Relaxed structures: VMo7

In VMo7, one V atom in 4 was replaced by Cr or Ta. All runs used one cell of 32 atoms, in which the atoms and the lattice relaxed.

Cr substituting for V in VMo7 (P4/mmm), 1 in 4, relaxed in r2SCAN:
{"group": "I4/mmm", "cell": {"a": 8.842, "c": 12.508}, "sites": [["Cr", "2a", 0, 0, 0], ["Mo", "4d", 0, 0.5, 0.25], ["Mo", "4e", 0, 0, 0.2496], ["Mo", "8f", 0.25, 0.25, 0.25], ["Mo", "8h", 0.2497, 0.2497, 0], ["Mo", "16n", 0, 0.2487, 0.1232], ["Mo", "16n", 0, 0.2505, 0.3759], ["V", "2b", 0, 0, 0.5], ["V", "4c", 0, 0.5, 0]]}

Cr substituting for V in VMo7 (P4/mmm), 1 in 4, relaxed in PBEsol:
{"group": "I4/mmm", "cell": {"a": 8.782, "c": 12.426}, "sites": [["Cr", "2a", 0, 0, 0], ["Mo", "4d", 0, 0.5, 0.25], ["Mo", "4e", 0, 0, 0.2496], ["Mo", "8f", 0.25, 0.25, 0.25], ["Mo", "8h", 0.2497, 0.2497, 0], ["Mo", "16n", 0, 0.2489, 0.1232], ["Mo", "16n", 0, 0.2505, 0.3761], ["V", "2b", 0, 0, 0.5], ["V", "4c", 0, 0.5, 0]]}

Cr substituting for V in VMo7 (P4/mmm), 1 in 4, relaxed in HSE06:
{"group": "I4/mmm", "cell": {"a": 8.798, "c": 12.446}, "sites": [["Cr", "2a", 0, 0, 0], ["Mo", "4d", 0, 0.5, 0.25], ["Mo", "4e", 0, 0, 0.2496], ["Mo", "8f", 0.25, 0.25, 0.25], ["Mo", "8h", 0.2497, 0.2497, 0], ["Mo", "16n", 0, 0.2485, 0.123], ["Mo", "16n", 0, 0.2506, 0.3759], ["V", "2b", 0, 0, 0.5], ["V", "4c", 0, 0.5, 0]]}

Ta substituting for V in VMo7 (P4/mmm), 1 in 4, relaxed in r2SCAN:
{"group": "I4/mmm", "cell": {"a": 8.876, "c": 12.559}, "sites": [["Mo", "4d", 0, 0.5, 0.25], ["Mo", "4e", 0, 0, 0.2513], ["Mo", "8f", 0.25, 0.25, 0.25], ["Mo", "8h", 0.2487, 0.2487, 0.5], ["Mo", "16n", 0, 0.2493, 0.3764], ["Mo", "16n", 0, 0.2532, 0.1254], ["Ta", "2a", 0, 0, 0], ["V", "2b", 0, 0, 0.5], ["V", "4c", 0, 0.5, 0]]}

Ta substituting for V in VMo7 (P4/mmm), 1 in 4, relaxed in PBEsol:
{"group": "I4/mmm", "cell": {"a": 8.817, "c": 12.475}, "sites": [["Mo", "4d", 0, 0.5, 0.25], ["Mo", "4e", 0, 0, 0.2514], ["Mo", "8f", 0.25, 0.25, 0.25], ["Mo", "8h", 0.2486, 0.2486, 0.5], ["Mo", "16n", 0, 0.2494, 0.3765], ["Mo", "16n", 0, 0.2532, 0.1253], ["Ta", "2a", 0, 0, 0], ["V", "2b", 0, 0, 0.5], ["V", "4c", 0, 0.5, 0]]}

Ta substituting for V in VMo7 (P4/mmm), 1 in 4, relaxed in HSE06:
{"group": "I4/mmm", "cell": {"a": 8.834, "c": 12.498}, "sites": [["Mo", "4d", 0, 0.5, 0.25], ["Mo", "4e", 0, 0, 0.2514], ["Mo", "8f", 0.25, 0.25, 0.25], ["Mo", "8h", 0.2486, 0.2486, 0.5], ["Mo", "16n", 0, 0.2491, 0.3765], ["Mo", "16n", 0, 0.2537, 0.1256], ["Ta", "2a", 0, 0, 0], ["V", "2b", 0, 0, 0.5], ["V", "4c", 0, 0.5, 0]]}

Ta substituting for V in VMo7 (P4/mmm), 1 in 4, relaxed in HISS:
{"group": "I4/mmm", "cell": {"a": 8.82, "c": 12.475}, "sites": [["Mo", "4d", 0, 0.5, 0.25], ["Mo", "4e", 0, 0, 0.2513], ["Mo", "8f", 0.25, 0.25, 0.25], ["Mo", "8h", 0.2487, 0.2487, 0.5], ["Mo", "16n", 0, 0.249, 0.3765], ["Mo", "16n", 0, 0.2539, 0.1257], ["Ta", "2a", 0, 0, 0], ["V", "2b", 0, 0, 0.5], ["V", "4c", 0, 0.5, 0]]}
